Relaxed structures: Hf3PtS4Te4

Sheets with different numbers of (100) layers were taken from layered Hf3PtS4Te4, stacked as in the bulk. Indices refer to the conventional cell of the ordered crystal (P2/m). Each sheet stands free in vacuum, and its atoms and in-plane lattice relaxed.

Hf3PtS4Te4 (P2/m), relaxed in rVV10:
{"group": "P2/m", "cell": {"a": 6.562, "b": 3.812, "c": 12.954, "beta": 92.39}, "sites": [["Hf", "1f", 0, 0.5, 0.5], ["Hf", "2m", 0.0049, 0, 0.216], ["Pt", "1b", 0, 0.5, 0], ["S", "2m", 0.2207, 0, 0.9417], ["S", "2n", 0.2284, 0.5, 0.1575], ["Te", "2m", 0.2717, 0, 0.4111], ["Te", "2n", 0.2702, 0.5, 0.6865]]}

Hf3PtS4Te4 (P2/m), relaxed in r2SCAN+D3(BJ)-ATM:
{"group": "P2/m", "cell": {"a": 6.726, "b": 3.758, "c": 12.82, "beta": 92.6}, "sites": [["Hf", "1f", 0, 0.5, 0.5], ["Hf", "2m", 0.0018, 0, 0.2214], ["Pt", "1b", 0, 0.5, 0], ["S", "2m", 0.2063, 0, 0.9425], ["S", "2n", 0.2134, 0.5, 0.1579], ["Te", "2m", 0.2638, 0, 0.4121], ["Te", "2n", 0.2654, 0.5, 0.6851]]}

A sheet of Hf3PtS4Te4 (P2/m), 1 layer, relaxed in r2SCAN+D3(BJ):
12
Lattice="12.8284 0 0 0 3.7608 0 0 0 16.5735" pbc="T T F"
Te 5.2 0 6.508
Te 8.673 1.88 6.46
S 12.038 0 6.902
S 1.988 1.88 6.906
Hf 2.866 0 8.323
Hf 9.963 0 8.251
Pt 0 1.88 8.287
Hf 6.414 1.88 8.287
S 0.79 0 9.672
S 10.84 1.88 9.667
Te 7.628 0 10.066
Te 4.156 1.88 10.113

A sheet of Hf3PtS4Te4 (P2/m), 1 layer, relaxed in rVV10:
12
Lattice="12.9465 0 0 0 3.8053 0 0 0 16.5735" pbc="T T F"
Te 8.752 1.903 6.432
Te 5.25 0 6.482
S 12.139 0 6.862
S 2.028 1.903 6.882
Hf 10.066 0 8.248
Hf 2.88 0 8.326
Pt 0 1.903 8.287
Hf 6.473 1.903 8.287
S 0.808 0 9.712
S 10.919 1.903 9.692
Te 7.696 0 10.092
Te 4.194 1.903 10.141

A sheet of Hf3PtS4Te4 (P2/m), 1 layer, relaxed in r2SCAN+D3(BJ)-ATM:
12
Lattice="12.8369 0 0 0 3.7618 0 0 0 16.5735" pbc="T T F"
Te 5.203 0 6.51
Te 8.677 1.881 6.46
S 12.046 0 6.904
S 1.991 1.881 6.909
Hf 9.968 0 8.249
Hf 2.869 0 8.324
Pt 0 1.881 8.287
Hf 6.418 1.881 8.287
S 0.79 0 9.67
S 10.846 1.881 9.664
Te 7.634 0 10.064
Te 4.16 1.881 10.113

A sheet of Hf3PtS4Te4 (P2/m), 2 layers, relaxed in r2SCAN+D3(BJ):
24
Lattice="12.8131 0 0 0 3.7565 0 0 0 23.1294" pbc="T T F"
Te 5.17 0 6.421
Te 8.697 1.878 6.434
S 12.021 0 6.893
S 1.957 1.878 6.852
Hf 6.395 1.878 8.198
Hf 2.84 0 8.262
Hf 9.96 0 8.254
Pt 0 1.878 8.278
S 0.802 0 9.664
S 10.834 1.878 9.684
Te 7.584 0 9.978
Te 4.141 1.878 10.031
Te 8.947 1.878 13.098
Te 5.504 0 13.152
S 2.253 1.878 13.445
S 12.285 0 13.466
Hf 3.127 0 14.875
Hf 10.247 0 14.868
Pt 0.274 1.878 14.851
Hf 6.693 1.878 14.931
S 1.066 0 16.236
S 11.13 1.878 16.277
Te 7.917 0 16.709
Te 4.39 1.878 16.695

A sheet of Hf3PtS4Te4 (P2/m), 2 layers, relaxed in rVV10:
24
Lattice="12.9427 0 0 0 3.8046 0 0 0 23.1294" pbc="T T F"
Te 5.209 0 6.401
Te 8.786 1.902 6.428
S 1.984 1.902 6.84
S 12.125 0 6.87
Hf 6.449 1.902 8.201
Hf 2.84 0 8.278
Hf 10.075 0 8.276
Pt 12.934 1.902 8.298
S 0.813 0 9.726
S 10.918 1.902 9.739
Te 7.646 0 10.005
Te 4.171 1.902 10.069
Te 5.573 0 13.124
Te 9.049 1.902 13.06
S 12.407 0 13.404
S 2.301 1.902 13.39
Pt 0.286 1.902 14.832
Hf 3.144 0 14.853
Hf 10.38 0 14.852
Hf 6.771 1.902 14.928
S 1.095 0 16.259
S 11.235 1.902 16.289
Te 8.011 0 16.728
Te 4.434 1.902 16.701

A sheet of Hf3PtS4Te4 (P2/m), 2 layers, relaxed in r2SCAN+D3(BJ)-ATM:
24
Lattice="12.8278 0 0 0 3.7601 0 0 0 23.1294" pbc="T T F"
Te 5.173 0 6.398
Te 8.693 1.88 6.399
S 1.958 1.88 6.824
S 12.029 0 6.855
Hf 2.842 0 8.233
Hf 9.962 0 8.211
Hf 6.397 1.88 8.175
Pt 12.821 1.88 8.239
S 0.794 0 9.623
S 10.838 1.88 9.637
Te 7.592 0 9.952
Te 4.142 1.88 10.006
Te 8.961 1.88 13.123
Te 5.51 0 13.178
S 12.308 0 13.507
S 2.264 1.88 13.492
Hf 3.14 0 14.918
Hf 10.26 0 14.896
Pt 0.281 1.88 14.891
Hf 6.705 1.88 14.954
S 1.074 0 16.274
S 11.144 1.88 16.305
Te 7.929 0 16.731
Te 4.41 1.88 16.73
